Crystal record: AlGaIn6N6P2 (Cm)

AlGaIn6N6P2 was built from AlB3N3As (Pm; itself made from BN by substitution) by replacing B by In, then replacing 50% of the Al by Ga in an ordered pattern, then replacing As by P.

Structure relaxed by r2SCAN in the program VASP. Relaxed separately: PBEsol (VASP) and the machine-learned potential SevenNet-0.

Computing times, on virtual CPUs of a shared Intel Xeon server
Method | k-points | One run
r2SCAN (VASP) | 6×6×6 | 4.6 min on 16 CPUs
PBEsol (VASP) | 6×6×6 | 3.8 min on 8 CPUs
SevenNet-0 | n/a | under 1 s on 1 CPU
One run is the wall time to compute the 16-atom cell from scratch, at fixed geometry with those k-points, plus any analysis of its bands, orbitals and charges, which differs between methods.

The formation energy's elemental references include orthorhombic P.

data_AlGaIn6N6P2
_symmetry_space_group_name_H-M 'Cm'
_symmetry_Int_Tables_number 8
_cell_length_a 11.644
_cell_length_b 7.084
_cell_length_c 8.44
_cell_angle_alpha 90
_cell_angle_beta 131.1
_cell_angle_gamma 90
loop_
_atom_site_label
_atom_site_fract_x
_atom_site_fract_y
_atom_site_fract_z
In1 0.324 0.2499 0.1348
In2 0.2272 0.2527 0.4437
In3 0.5455 0 0.6502
In4 0.0499 0 0.6457
N1 0.0127 0.2577 0.1253
N2 0.1737 0 0.989
N3 0.6723 0 0.9959
N4 0.4209 0.2505 0.4615
Ga1 0.0161 0 0.0098
Al1 0.5197 0 0.017
P1 0.7742 0 0.6828
P2 0.279 0 0.6792

Al has 3 N at 1.90 to 1.97 and 1 P at 2.34 Å; Ga has 3 N at 1.95 to 2.08 and 1 P at 2.31 Å.

At 0 K, SevenNet-0 finds no imaginary vibration in a supercell of 64 atoms.

Method | Formation energy (eV/atom) | Volume per atom (Å³) | Bulk modulus (GPa)
r2SCAN | −0.231 | 16.40 | n/a
PBEsol | −0.134 | 16.25 | n/a
SevenNet-0 | −0.048 | 17.00 | 92

It has no band gap in r2SCAN.